Crystal record: GaAl2B3N6 (Amm2)

The starting structure is that of BN (P6_3/mmc), with 1/6 of the B replaced by Ga and 1/3 of the B replaced by Al in one ordered arrangement.

Method
Structure relaxed by PBE+D3(BJ) in the program VASP. Also run on that structure: the hybrid HSE06@PBE (GPAW). Relaxed separately: the machine-learned potential PET-OMAD-S+D3(BJ).

Computing times, on virtual CPUs of a shared server
Method | k-points | One run
PBE+D3(BJ) (VASP) | 11×11×6 | not given
r2SCAN+D3(BJ) (VASP) | 11×11×6 | not given
HSE06@PBE (GPAW) | 6×6×3 | 16 min on 4 CPUs
PET-OMAD-S+D3(BJ) | n/a | under 1 s on 1 CPU
One run is the wall time to compute the 12-atom cell from scratch, at fixed geometry with those k-points, plus any analysis of its bands, orbitals and charges, which differs between methods.

A machine-learned potential finds that this structure, once disturbed, distorts and gains at least 225 meV per atom.

Structure
data_GaAl2B3N6
_symmetry_space_group_name_H-M 'Amm2'
_symmetry_Int_Tables_number 38
_cell_length_a 5.69
_cell_length_b 2.791
_cell_length_c 15.119
_cell_angle_alpha 90
_cell_angle_beta 90
_cell_angle_gamma 90
loop_
_atom_site_label
_atom_site_fract_x
_atom_site_fract_y
_atom_site_fract_z
B1 0 0 0.0563
B2 0 0 0.7081
B3 0.5 0 0.2819
N1 0 0 0.6075
N2 0.5 0 0.0618
N3 0 0 0.2555
N4 0.5 0 0.7412
N5 0 0 0.9582
N6 0.5 0 0.375
Al1 0.5 0 0.6255
Al2 0 0 0.3818
Ga1 0.5 0 0.9472

Stability
At 0 K, PET-OMAD-S+D3(BJ) finds it unstable, with imaginary vibration at the zone centre (down to 318i cm⁻¹).

Properties
Property | Method and value
Band gap (eV) | PBE+D3(BJ) gives 3.08, HSE06@PBE gives 4.56
Formation energy (eV/atom) | PBE+D3(BJ) gives −0.693, PET-OMAD-S+D3(BJ) gives −0.772
Volume per atom (Å³) | PBE+D3(BJ) gives 10.01, PET-OMAD-S+D3(BJ) gives 9.39
Harmonic-mean electron mass (m_e) | PBE+D3(BJ) gives 0.479

In PBE+D3(BJ) the gap is direct; the valence edge is mainly N p. Local-orbital LDA in the program SIESTA disagrees on the harmonic-mean electron mass, giving 0.610 m_e.